Trigonal YInS3 from first principles

YInS3 was built from YInSe3 (R3c) by replacing Se by S.

r2SCAN: meta-GGA DFT (our DFT code), gave the structure
HSE06: hybrid DFT (our DFT code), at the r2SCAN geometry
PBEsol: plane-wave DFT (our DFT code), relaxed for itself
SevenNet-0: machine-learned potential, relaxed for itself

Computing times, on virtual CPUs of a shared AMD EPYC server
Method | k-points | One run
r2SCAN (our DFT code) | 5×5×5 | 62 s on 1 CPU
PBEsol (our DFT code) | 5×5×5 | 37 s on 1 CPU
DD-RSH-CAM (VASP) | 3×3×3 | not given
HSE06 (our DFT code) | 3×3×3 | 55 s on 1 CPU
SevenNet-0 | n/a | under 1 s on 1 CPU
One run is the wall time to compute the 10-atom cell from scratch, at fixed geometry with those k-points, plus any analysis of its bands, orbitals and charges, which differs between methods. One run of DD-RSH-CAM (VASP) leaves out the run for its permittivity.

The formation energy's elemental references include the S8 molecule.

Trigonal, R3c (No. 161, hexagonal axes), with a = 6.776 Å, c = 18.062 Å
S 18b (0.0407, 0.3576, 0.2683)
Y 6a (0, 0, 0.4989)
In 6a (0, 0, 0.2048)

Y has 6 S at 2.71 to 2.76 Å; In has 6 S at 2.57 to 2.76 Å.

At 0 K, r2SCAN finds no imaginary vibration at the zone centre.

Property | r2SCAN | HSE06 | PBEsol | SevenNet-0
Band gap (eV) | 2.11 | 2.54 | 1.78 | n/a
Formation energy (eV/atom) | −1.565 | n/a | −1.322 | −1.275
Volume per atom (Å³) | 23.94 | n/a | 23.39 | 24.36
Mean static permittivity | 18.0 | n/a | 19.1 | n/a
Bulk modulus (GPa) | n/a | n/a | 74 | 70
Harmonic-mean electron mass (m_e) | 0.504 | n/a | 0.444 | n/a
Mean electronic permittivity | 6.73 | n/a | 7.86 | n/a
Shear modulus (GPa) | n/a | n/a | 20 | 18
Debye temperature from elasticity (K) | n/a | n/a | 256 | 243

In r2SCAN the gap is nearly direct; the valence edge is mainly S p; the conduction edge is mainly In s and S p.